Relaxed structures: Cs2SiF6

One point defect at a time was put into Cs2SiF6: F vacancy; Si vacancy; Cu interstitial. The perfect cell has 36 atoms. Its lattice was held, and the atoms relaxed.

A neutral F vacancy in Cs2SiF6 (Fm-3m), 36-atom cell, spin-polarized, relaxed in r2SCAN (VASP):
{"group": "P4mm", "cell": {"a": 8.866, "c": 8.866}, "sites": [["Cs", "4d", 0.249, 0.249, 0.2488], ["Cs", "4d", 0.2506, 0.2506, 0.7505], ["F", "1a", 0, 0, 0.1911], ["F", "1a", 0, 0, 0.8066], ["F", "1b", 0.5, 0.5, 0.8123], ["F", "2c", 0, 0.5, 0.3069], ["F", "2c", 0, 0.5, 0.6912], ["F", "4e", 0, 0.1922, 0.999], ["F", "4e", 0, 0.3078, 0.4991], ["F", "4f", 0.1924, 0.5, 0.4989], ["F", "4f", 0.3044, 0.5, 0.0032], ["Si", "1a", 0, 0, 0.9987], ["Si", "1b", 0.5, 0.5, 0.0042], ["Si", "2c", 0, 0.5, 0.4991]]}

A neutral F vacancy in Cs2SiF6 (Fm-3m), 36-atom cell, spin-polarized, relaxed in PBEsol (VASP):
{"group": "P4mm", "cell": {"a": 8.826, "c": 8.826}, "sites": [["Cs", "4d", 0.2492, 0.2492, 0.2489], ["Cs", "4d", 0.2503, 0.2503, 0.7504], ["F", "1a", 0, 0, 0.1933], ["F", "1a", 0, 0, 0.8051], ["F", "1b", 0.5, 0.5, 0.8096], ["F", "2c", 0, 0.5, 0.3052], ["F", "2c", 0, 0.5, 0.6932], ["F", "4e", 0, 0.194, 0.9993], ["F", "4e", 0, 0.306, 0.4993], ["F", "4f", 0.1942, 0.5, 0.4991], ["F", "4f", 0.3026, 0.5, 0.003], ["Si", "1a", 0, 0, 0.9991], ["Si", "1b", 0.5, 0.5, 0.0032], ["Si", "2c", 0, 0.5, 0.4992]]}

A neutral Cu interstitial in Cs2SiF6 (Fm-3m), 36-atom cell, spin-polarized, relaxed in r2SCAN (VASP):
{"group": "Pm-3m", "cell": {"a": 8.866}, "sites": [["Cs", "8g", 0.2494, 0.2494, 0.2494], ["Cu", "1b", 0.5, 0.5, 0.5], ["F", "6e", 0, 0, 0.1922], ["F", "6f", 0.1916, 0.5, 0.5], ["F", "12h", 0, 0.3077, 0.5], ["Si", "1a", 0, 0, 0], ["Si", "3c", 0, 0.5, 0.5]]}

A neutral Cu interstitial in Cs2SiF6 (Fm-3m), 36-atom cell, spin-polarized, relaxed in PBEsol (VASP):
{"group": "Pm-3m", "cell": {"a": 8.826}, "sites": [["Cs", "8g", 0.2494, 0.2494, 0.2494], ["Cu", "1b", 0.5, 0.5, 0.5], ["F", "6e", 0, 0, 0.194], ["F", "6f", 0.1937, 0.5, 0.5], ["F", "12h", 0, 0.3059, 0.5], ["Si", "1a", 0, 0, 0], ["Si", "3c", 0, 0.5, 0.5]]}
